Relaxed structures: MgCd3Se4

A uniaxial stress strained MgCd3Se4 along [100]. Positive strain is tensile. Indices refer to the conventional cell of the ordered crystal (C2/m). On the cubic axes of the simpler crystal in which Mg and Cd aren't told apart, [100] is of the type <332>. The atoms and the rest of the lattice relaxed, so that the only stress is the imposed one.

MgCd3Se4 (C2/m), relaxed in HSE06 (VASP):
{"group": "C2/m", "cell": {"a": 13.219, "b": 3.985, "c": 6.903, "beta": 100.02}, "sites": [["Cd", "2a", 0, 0, 0], ["Cd", "4i", 0.2469, 0.5, 0.2493], ["Mg", "2d", 0, 0.5, 0.5], ["Se", "4i", 0.1205, 0, 0.3791], ["Se", "4i", 0.1242, 0.5, 0.8673]]}

MgCd3Se4 (C2/m), relaxed in PBEsol (VASP):
{"group": "C2/m", "cell": {"a": 13.124, "b": 3.954, "c": 6.857, "beta": 99.97}, "sites": [["Cd", "2a", 0, 0, 0], ["Cd", "4i", 0.2471, 0.5, 0.2495], ["Mg", "2d", 0, 0.5, 0.5], ["Se", "4i", 0.1214, 0, 0.3787], ["Se", "4i", 0.1244, 0.5, 0.8689]]}

MgCd3Se4 (C2/m), +1% uniaxial strain along [100], relaxed in HSE06 (VASP):
{"group": "C2/m", "cell": {"a": 13.351, "b": 3.973, "c": 6.886, "beta": 100.15}, "sites": [["Cd", "2a", 0, 0, 0], ["Cd", "4i", 0.2469, 0.5, 0.2493], ["Mg", "2d", 0, 0.5, 0.5], ["Se", "4i", 0.1205, 0, 0.3794], ["Se", "4i", 0.1243, 0.5, 0.8679]]}

MgCd3Se4 (C2/m), +1% uniaxial strain along [100], relaxed in PBEsol (VASP):
{"group": "C2/m", "cell": {"a": 13.255, "b": 3.941, "c": 6.841, "beta": 100.08}, "sites": [["Cd", "2a", 0, 0, 0], ["Cd", "4i", 0.2471, 0.5, 0.2495], ["Mg", "2d", 0, 0.5, 0.5], ["Se", "4i", 0.1214, 0, 0.3791], ["Se", "4i", 0.1245, 0.5, 0.8694]]}

MgCd3Se4 (C2/m), +1% uniaxial strain along [100], relaxed in r2SCAN (VASP):
{"group": "C2/m", "cell": {"a": 13.364, "b": 3.976, "c": 6.895, "beta": 100.12}, "sites": [["Cd", "2a", 0, 0, 0], ["Cd", "4i", 0.247, 0.5, 0.2492], ["Mg", "2d", 0, 0.5, 0.5], ["Se", "4i", 0.1206, 0, 0.3795], ["Se", "4i", 0.1243, 0.5, 0.8682]]}

MgCd3Se4 (C2/m), +2% uniaxial strain along [100], relaxed in HSE06 (VASP):
{"group": "C2/m", "cell": {"a": 13.483, "b": 3.962, "c": 6.871, "beta": 100.3}, "sites": [["Cd", "2a", 0, 0, 0], ["Cd", "4i", 0.2469, 0.5, 0.2492], ["Mg", "2d", 0, 0.5, 0.5], ["Se", "4i", 0.1204, 0, 0.3799], ["Se", "4i", 0.1244, 0.5, 0.8686]]}

MgCd3Se4 (C2/m), +2% uniaxial strain along [100], relaxed in PBEsol (VASP):
{"group": "C2/m", "cell": {"a": 13.386, "b": 3.928, "c": 6.826, "beta": 100.21}, "sites": [["Cd", "2a", 0, 0, 0], ["Cd", "4i", 0.2471, 0.5, 0.2495], ["Mg", "2d", 0, 0.5, 0.5], ["Se", "4i", 0.1214, 0, 0.3794], ["Se", "4i", 0.1245, 0.5, 0.8699]]}

MgCd3Se4 (C2/m), +2% uniaxial strain along [100], relaxed in r2SCAN (VASP):
{"group": "C2/m", "cell": {"a": 13.496, "b": 3.965, "c": 6.879, "beta": 100.27}, "sites": [["Cd", "2a", 0, 0, 0], ["Cd", "4i", 0.247, 0.5, 0.2492], ["Mg", "2d", 0, 0.5, 0.5], ["Se", "4i", 0.1205, 0, 0.3798], ["Se", "4i", 0.1243, 0.5, 0.8687]]}

MgCd3Se4 (C2/m), +3% uniaxial strain along [100], relaxed in HSE06 (VASP):
{"group": "C2/m", "cell": {"a": 13.616, "b": 3.952, "c": 6.857, "beta": 100.49}, "sites": [["Cd", "2a", 0, 0, 0], ["Cd", "4i", 0.247, 0.5, 0.2492], ["Mg", "2d", 0, 0.5, 0.5], ["Se", "4i", 0.1204, 0, 0.3807], ["Se", "4i", 0.1244, 0.5, 0.8697]]}

MgCd3Se4 (C2/m), +3% uniaxial strain along [100], relaxed in PBEsol (VASP):
{"group": "C2/m", "cell": {"a": 13.518, "b": 3.915, "c": 6.812, "beta": 100.35}, "sites": [["Cd", "2a", 0, 0, 0], ["Cd", "4i", 0.2472, 0.5, 0.2495], ["Mg", "2d", 0, 0.5, 0.5], ["Se", "4i", 0.1213, 0, 0.3797], ["Se", "4i", 0.1246, 0.5, 0.8705]]}

MgCd3Se4 (C2/m), +3% uniaxial strain along [100], relaxed in r2SCAN (VASP):
{"group": "C2/m", "cell": {"a": 13.628, "b": 3.954, "c": 6.865, "beta": 100.45}, "sites": [["Cd", "2a", 0, 0, 0], ["Cd", "4i", 0.2471, 0.5, 0.2492], ["Mg", "2d", 0, 0.5, 0.5], ["Se", "4i", 0.1205, 0, 0.3802], ["Se", "4i", 0.1244, 0.5, 0.8695]]}

MgCd3Se4 (C2/m), +3% uniaxial strain along [100], other dimensions held, relaxed in HSE06 (VASP):
{"group": "C2/m", "cell": {"a": 13.616, "b": 3.985, "c": 6.909, "beta": 100.29}, "sites": [["Cd", "2a", 0, 0, 0], ["Cd", "4i", 0.2472, 0.5, 0.2491], ["Mg", "2d", 0, 0.5, 0.5], ["Se", "4i", 0.1205, 0, 0.3791], ["Se", "4i", 0.1245, 0.5, 0.8687]]}

MgCd3Se4 (C2/m), +3% uniaxial strain along [100], other dimensions held, relaxed in PBEsol (VASP):
{"group": "C2/m", "cell": {"a": 13.518, "b": 3.954, "c": 6.863, "beta": 100.27}, "sites": [["Cd", "2a", 0, 0, 0], ["Cd", "4i", 0.2474, 0.5, 0.2495], ["Mg", "2d", 0, 0.5, 0.5], ["Se", "4i", 0.1215, 0, 0.379], ["Se", "4i", 0.1247, 0.5, 0.8704]]}

MgCd3Se4 (C2/m), +3% uniaxial strain along [100], other dimensions held, relaxed in r2SCAN (VASP):
{"group": "C2/m", "cell": {"a": 13.628, "b": 3.987, "c": 6.918, "beta": 100.28}, "sites": [["Cd", "2a", 0, 0, 0], ["Cd", "4i", 0.2473, 0.5, 0.2491], ["Mg", "2d", 0, 0.5, 0.5], ["Se", "4i", 0.1206, 0, 0.3792], ["Se", "4i", 0.1245, 0.5, 0.869]]}
